Relaxed structures: CuInGeO4

In CuInGeO4, one Ge atom in 4 was replaced by Cr, Ga or Sn. All runs used one cell of 28 atoms, in which the atoms and the lattice relaxed.

CuInGeO4 (Cc), relaxed in r2SCAN:
{"group": "Cc", "cell": {"a": 6.556, "b": 10.322, "c": 6.203, "beta": 120.02}, "sites": [["Cu", "4a", 0.0754, 0.0427, 0.67], ["Ge", "4a", 0.12, 0.3591, 0.4943], ["In", "4a", 0.0023, 0.3589, 0.9541], ["O", "4a", 0.0604, 0.2687, 0.6902], ["O", "4a", 0.191, 0.2572, 0.3124], ["O", "4a", 0.2882, 0.4986, 0.6421], ["O", "4a", 0.3877, 0.0512, 0.7369]]}

CuInGeO4 (Cc), relaxed in PBEsol:
{"group": "Cc", "cell": {"a": 6.541, "b": 10.301, "c": 6.212, "beta": 120.3}, "sites": [["Cu", "4a", 0.075, 0.0433, 0.6702], ["Ge", "4a", 0.1201, 0.3581, 0.4946], ["In", "4a", 0.0033, 0.3588, 0.9522], ["O", "4a", 0.0618, 0.2649, 0.6908], ["O", "4a", 0.1872, 0.2554, 0.3084], ["O", "4a", 0.2912, 0.4983, 0.6479], ["O", "4a", 0.3864, 0.0498, 0.7358]]}

CuInGeO4 (Cc), relaxed in r2SCAN+rVV10:
{"group": "Cc", "cell": {"a": 6.548, "b": 10.252, "c": 6.178, "beta": 120.69}, "sites": [["Cu", "4a", 0.0747, 0.0418, 0.6674], ["Ge", "4a", 0.1203, 0.3576, 0.4951], ["In", "4a", 0.0038, 0.3593, 0.9533], ["O", "4a", 0.0573, 0.2659, 0.688], ["O", "4a", 0.1892, 0.2555, 0.3112], ["O", "4a", 0.2915, 0.4969, 0.6507], ["O", "4a", 0.3882, 0.0506, 0.7342]]}

Cr substituting for Ge in CuInGeO4 (Cc), 1 in 4, spin-polarized, relaxed in r2SCAN:
28
Lattice="-6.56 -0.0167 -0.1051 0.0649 -5.1448 5.3612 0.0912 5.1518 5.3675" pbc="T T T"
O -3.336 0.505 1.338
Cu -1.483 0.506 1.696
O -6.296 0.009 1.83
Cr -5.731 -1.491 2.57
In -5.007 1.42 2.892
O -3.431 2.647 3.641
O -0.16 -2.559 3.731
O -5.052 -0.548 4.038
O -6.297 2.356 4.23
O -3.023 -2.763 4.285
Cu -3.233 -0.451 4.419
O -1.43 0.008 4.587
Ge -4.021 -3.697 5.338
Ge -0.749 1.434 5.374
In -0.076 -1.457 5.591
In -3.323 3.703 5.559
O -5.038 -2.649 6.328
O -1.748 2.511 6.365
O -0.011 0.508 6.747
O -4.609 2.744 6.905
O -1.329 -2.382 6.981
Cu -4.724 0.482 7.01
O -2.942 0.008 7.245
Ge -2.327 -1.448 8.031
In -1.665 1.455 8.292
O -1.622 -0.535 9.434
Cu -6.351 -0.459 9.726
O -4.564 0.009 9.91

Cr substituting for Ge in CuInGeO4 (Cc), 1 in 4, spin-polarized, relaxed in PBEsol:
28
Lattice="-6.5348 -0.0203 -0.0848 0.0453 -5.1325 5.359 0.0771 5.1456 5.371" pbc="T T T"
O -3.297 0.481 1.341
Cu -1.453 0.508 1.678
O -6.258 -0.007 1.84
Cr -5.708 -1.504 2.587
In -5.006 1.42 2.925
O -0.148 -2.558 3.74
O -3.413 2.626 3.674
O -5.064 -0.553 4.064
O -3.028 -2.72 4.288
O -6.299 2.388 4.252
Cu -3.255 -0.451 4.434
O -1.46 0.011 4.572
Ge -4.016 -3.679 5.351
Ge -0.773 1.442 5.375
In -0.103 -1.454 5.597
In -3.341 3.695 5.576
O -5.02 -2.629 6.369
O -1.76 2.524 6.392
O -0.029 0.5 6.751
O -4.633 2.71 6.917
O -1.35 -2.41 6.981
Cu -4.725 0.489 7.011
O -2.953 0.014 7.23
Ge -2.342 -1.449 8.036
In -1.685 1.462 8.309
O -1.646 -0.516 9.446
Cu -6.363 -0.453 9.757
O -4.586 0.018 9.906

Cr substituting for Ge in CuInGeO4 (Cc), 1 in 4, spin-polarized, relaxed in r2SCAN+rVV10:
28
Lattice="-6.552 -0.02 -0.0708 0.0352 -5.1152 5.2972 0.0668 5.1199 5.3011" pbc="T T T"
O -3.352 0.499 1.359
Cu -1.494 0.493 1.705
O -6.288 -0.006 1.789
Cr -5.745 -1.501 2.559
In -5.019 1.4 2.888
O -3.435 2.614 3.625
O -0.167 -2.568 3.697
O -5.082 -0.547 4.027
O -6.303 2.362 4.214
O -3.029 -2.722 4.256
Cu -3.258 -0.449 4.389
O -1.45 0.021 4.492
Ge -4.046 -3.66 5.289
Ge -0.777 1.437 5.303
In -0.117 -1.447 5.53
In -3.355 3.685 5.519
O -5.055 -2.615 6.288
O -1.765 2.512 6.305
O -0.057 0.498 6.679
O -1.357 -2.396 6.912
O -4.628 2.692 6.85
Cu -4.756 0.477 6.96
O -2.967 -0.01 7.129
Ge -2.367 -1.455 7.944
In -1.709 1.436 8.206
O -1.678 -0.53 9.347
Cu -6.392 -0.456 9.655
O -4.599 0.024 9.768

Ga substituting for Ge in CuInGeO4 (Cc), 1 in 4, spin-polarized, relaxed in r2SCAN:
28
Lattice="-6.6195 0.0201 -0.0749 0.0704 -5.0263 5.3415 0.0374 5.0518 5.3669" pbc="T T T"
O -3.353 0.484 1.327
O -6.336 0.018 1.735
Cu -1.491 0.48 1.66
Ga -5.73 -1.49 2.618
In -5.194 1.432 2.886
O -3.516 2.572 3.624
O -0.188 -2.59 3.735
O -5.108 -0.428 4.09
O -3.074 -2.602 4.328
O -6.379 2.438 4.289
Cu -3.278 -0.381 4.495
O -1.455 0.06 4.548
Ge -4.068 -3.57 5.363
Ge -0.76 1.444 5.396
In -0.124 -1.443 5.524
In -3.474 3.603 5.549
O -5.079 -2.495 6.336
O -1.779 2.52 6.356
O -0.012 0.469 6.716
O -4.589 2.591 6.94
O -1.319 -2.341 7.007
Cu -4.771 0.563 7
O -2.988 0.014 7.209
Ge -2.357 -1.418 8.034
In -1.827 1.522 8.285
O -1.698 -0.463 9.426
Cu -6.492 -0.413 9.883
O -4.671 0.078 9.867

Ga substituting for Ge in CuInGeO4 (Cc), 1 in 4, spin-polarized, relaxed in PBEsol:
28
Lattice="-6.6016 0.0217 -0.0475 0.0495 -5.0148 5.3357 0.0139 5.0445 5.3653" pbc="T T T"
O -3.334 0.475 1.346
Cu -1.478 0.485 1.64
O -6.315 0.013 1.72
Ga -5.722 -1.499 2.633
In -5.216 1.444 2.912
O -0.197 -2.597 3.74
O -3.512 2.55 3.653
O -5.12 -0.413 4.106
O -3.096 -2.554 4.341
O -6.398 2.471 4.31
Cu -3.303 -0.38 4.533
O -1.488 0.064 4.53
Ge -4.082 -3.555 5.379
Ge -0.783 1.448 5.4
In -0.161 -1.44 5.52
In -3.497 3.599 5.563
O -5.083 -2.468 6.369
O -1.788 2.537 6.382
O -0.018 0.454 6.708
O -1.336 -2.37 7.009
Cu -4.763 0.548 6.968
O -4.596 2.567 6.958
O -2.991 0.012 7.183
Ge -2.372 -1.426 8.042
In -1.882 1.534 8.3
O -1.736 -0.442 9.441
O -4.712 0.084 9.861
Cu -6.527 -0.403 9.953

Ga substituting for Ge in CuInGeO4 (Cc), 1 in 4, spin-polarized, relaxed in r2SCAN+rVV10:
28
Lattice="-6.6051 0.0245 -0.0229 0.0326 -4.9813 5.2696 -0.0076 5.0113 5.2994" pbc="T T T"
O -3.388 0.48 1.376
O -6.335 -0.018 1.685
Cu -1.521 0.436 1.686
Ga -5.73 -1.5 2.621
In -5.231 1.424 2.874
O -3.53 2.536 3.605
O -0.214 -2.595 3.679
O -5.151 -0.409 4.085
O -3.053 -2.534 4.337
O -6.359 2.459 4.307
O -1.481 0.094 4.428
Cu -3.313 -0.349 4.474
Ge -4.086 -3.511 5.324
Ge -0.789 1.453 5.321
In -0.201 -1.433 5.444
In -3.539 3.578 5.501
O -5.115 -2.446 6.287
O -1.816 2.526 6.273
O -0.088 0.458 6.647
O -4.577 2.544 6.936
O -1.332 -2.349 6.96
Cu -4.832 0.514 6.967
O -3.031 -0.015 7.072
Ge -2.398 -1.417 7.949
In -1.932 1.525 8.176
O -1.781 -0.43 9.334
O -4.724 0.119 9.716
Cu -6.56 -0.363 9.869

Sn substituting for Ge in CuInGeO4 (Cc), 1 in 4, relaxed in r2SCAN:
28
Lattice="-6.5966 0.0883 -0.0172 0.0757 -5.1286 5.3398 -0.0666 5.2318 5.4399" pbc="T T T"
O -3.544 0.658 1.556
O -6.492 0.235 1.785
Cu -1.703 0.529 1.791
Sn -5.775 -1.446 2.519
In -5.191 1.612 2.989
O -3.537 2.787 3.745
O -0.279 -2.634 3.761
O -5.152 -0.35 4.112
O -3.134 -2.655 4.4
O -6.451 2.53 4.358
Cu -3.327 -0.306 4.525
O -1.506 0.072 4.612
Ge -4.135 -3.597 5.46
Ge -0.79 1.457 5.452
In -0.19 -1.439 5.58
In -3.296 3.872 5.657
O -5.167 -2.497 6.374
O -1.707 2.592 6.477
O -0.005 0.474 6.725
Cu -4.774 0.523 7.015
O -4.504 2.79 6.971
O -1.392 -2.311 7.056
O -2.996 0.081 7.278
Ge -2.371 -1.359 8.102
In -2.049 1.63 8.41
O -1.689 -0.385 9.484
Cu -6.43 -0.292 9.835
O -4.635 0.157 10.033

Sn substituting for Ge in CuInGeO4 (Cc), 1 in 4, relaxed in PBEsol:
28
Lattice="-6.5673 0.122 0.0209 0.0714 -5.0825 5.3098 -0.1245 5.233 5.4565" pbc="T T T"
O -3.585 0.687 1.637
O -6.522 0.276 1.757
Cu -1.748 0.544 1.81
Sn -5.794 -1.426 2.48
In -5.226 1.65 3.034
O -0.28 -2.652 3.749
O -3.548 2.805 3.812
O -5.19 -0.313 4.099
O -6.474 2.616 4.393
O -3.116 -2.539 4.452
Cu -3.383 -0.274 4.542
O -1.569 0.111 4.586
Ge -4.142 -3.509 5.489
In -0.255 -1.431 5.532
Ge -0.821 1.473 5.462
In -3.305 3.909 5.711
O -5.175 -2.397 6.405
O -1.675 2.639 6.534
O -6.552 0.569 6.694
Cu -4.726 0.579 6.938
O -4.502 2.789 7.03
O -1.417 -2.308 7.057
O -2.97 0.125 7.247
Ge -2.368 -1.321 8.117
In -2.17 1.696 8.448
O -1.701 -0.31 9.496
Cu -6.426 -0.219 9.893
O -4.639 0.246 10.022
